Relaxed structures: Cu2O

In Cu2O, every Cu atom was replaced by Ag or In. Each began in the structure of Cu2O, and the atoms and the lattice relaxed within its symmetry.

Cu2O (Pn-3m), relaxed in PBE+SOC (VASP):
{"group": "Pn-3m", "origin": 2, "cell": {"a": 4.308}, "sites": [["Cu", "4c", 0, 0, 0.5], ["O", "2a", 0.25, 0.25, 0.25]]}

Ag2O (Pn-3m), relaxed in PBEsol (SIESTA):
{"group": "Pn-3m", "origin": 2, "cell": {"a": 4.73}, "sites": [["Ag", "4c", 0, 0, 0.5], ["O", "2a", 0.25, 0.25, 0.25]]}

In2O (Pn-3m), unstable to distortion according to a learned potential, relaxed in PBE+SOC (VASP):
{"group": "Pn-3m", "origin": 2, "cell": {"a": 5.14}, "sites": [["In", "4c", 0, 0, 0.5], ["O", "2a", 0.25, 0.25, 0.25]]}

In2O (Pn-3m), unstable to distortion according to a learned potential, relaxed in PBEsol (SIESTA):
{"group": "Pn-3m", "origin": 2, "cell": {"a": 5.09}, "sites": [["In", "4c", 0, 0, 0.5], ["O", "2a", 0.25, 0.25, 0.25]]}
